Computed properties of In5AsP3Sb (P1)

This crystal was derived from In5As4Sb (I-4; itself made from InAs by substitution) by replacing 75% of the As by P in an ordered pattern.

Structure relaxed by r2SCAN in the program VASP. Also run on that structure: the hybrid HSE06 (VASP). Relaxed separately: PBEsol (GPAW) and the machine-learned potential MACE-MPA-0.

Computing times, on virtual CPUs of a shared AMD EPYC server
Method | k-points | One run
r2SCAN (VASP) | 5×5×5 | not given
r2SCAN (GPAW) | 5×5×5 | 9.9 min on 8 CPUs
PBEsol (GPAW) | 5×5×5 | 3.6 min on 8 CPUs
r2SCAN-L (VASP) | 5×5×5 | not given
HSE06 (VASP) | 3×3×3 | not given
MACE-MPA-0 | n/a | under 1 s on 1 CPU
One run is the wall time to compute the 10-atom cell from scratch, at fixed geometry with those k-points, plus any analysis of its bands, orbitals and charges, which differs between methods.

Spin-orbit coupling is left out of the properties listed below, though the crystal holds Sb. The formation energy's elemental references include orthorhombic P.

The crystal is triclinic (P1). Its primitive cell in POSCAR format:
In5AsP3Sb
1.0
-4.7953 4.79 3.0377
4.7948 -4.7904 3.0376
4.8032 4.7983 -3.0383
P As In Sb
3 1 5 1
Direct
0.8508 0.5544 0.9035
0.65 0.9455 0.0932
0.0541 0.1514 0.7072
0.444 0.3493 0.2949
0.306 0.9048 0.1797
0.7325 0.1281 0.8182
0.0754 0.2631 0.3972
0.5028 0.5043 0.9941
0.8827 0.6993 0.6109
0.2517 0.75 0.5012

At 0 K, MACE-MPA-0 finds no imaginary vibration in a supercell of 80 atoms.

Property | Method and value
Band gap (eV) | r2SCAN gives 0.56, HSE06 gives 0.86, PBEsol gives 0.16
Formation energy (eV/atom) | r2SCAN gives −0.332, PBEsol gives −0.177, MACE-MPA-0 gives −0.203
Volume per atom (Å³) | r2SCAN gives 27.95, PBEsol gives 27.39, MACE-MPA-0 gives 28.74
Bulk modulus (GPa) | MACE-MPA-0 gives 58
Harmonic-mean electron mass (m_e) | r2SCAN gives 0.042
Harmonic-mean hole mass (m_e) | r2SCAN gives 0.11

In r2SCAN the gap is direct; the conduction edge is mainly In s and P s.